Crystal record: Co2As2O7 (C2/m)

Co2As2O7 was built from Cu2As2O7 (C2/m) by replacing Cu by Co.

Method
Structure relaxed by r2SCAN in the program VASP. Also run on that structure: the hybrid HSE06 (VASP). Relaxed separately: PBEsol (VASP).

Computing times, on virtual CPUs of a shared Intel Xeon server
Method | k-points | One run
r2SCAN (VASP) | 6×6×7 | not given
r2SCAN (GPAW) | 6×6×7 | 10 min on 8 CPUs
PBEsol (VASP) | 6×6×7 | not given
r2SCAN+rVV10 (VASP) | 6×6×7 | not given
HSE06 (VASP) | 3×3×4 | not given
One run is the wall time to compute the 11-atom cell from scratch, at fixed geometry with those k-points, plus any analysis of its bands, orbitals and charges, which differs between methods.

The cell's proportions changed by 31% as it relaxed. The last r2SCAN run on this cell left a force of 0.33 eV/Å and a stress of 1.7 GPa, so it isn't at rest in the electronic state that this run found. The spins were started parallel, and another order may lie lower.

Structure
The crystal is monoclinic (C2/m). Its primitive cell in extended XYZ format, in Å:
11
Lattice="-0.9243 -4.2918 -3.0396 -0.9243 4.2918 -3.0396 4.7819 0 -0.5351" pbc="T T T"
O -0.013 1.437 -4.774
O 2.946 1.437 -1.84
O 2.946 -1.437 -1.84
O -0.013 -1.437 -4.774
O 0 0 0
O 2.618 0 -4.013
O 0.315 0 -2.602
Co 1.467 1.631 -3.307
Co 1.467 -1.631 -3.307
As -0.91 0 -4.645
As 3.843 0 -1.97

Co has 6 O at 2.07 to 2.12 Å; As has 4 O at 1.70 to 1.71 Å.

Properties
Property | r2SCAN | HSE06 | PBEsol
Band gap (eV) | 1.33 | 3.24 | 0.00
Formation energy (eV/atom) | −1.309 | n/a | −1.022
Spin moment per atom (μB) | 0.55 | 0.55 | 0.55
Volume per atom (Å³) | 11.73 | n/a | 11.64
Harmonic-mean electron mass (m_e) | 3.974 | n/a | n/a

In r2SCAN the valence edge is mainly Co d. In GPAW, r2SCAN gives a band gap of 1.48 eV.

Stability
At 0 K, the machine-learned potential MACE-MPA-0 finds it unstable, with imaginary vibration at the zone centre (down to 77i cm⁻¹).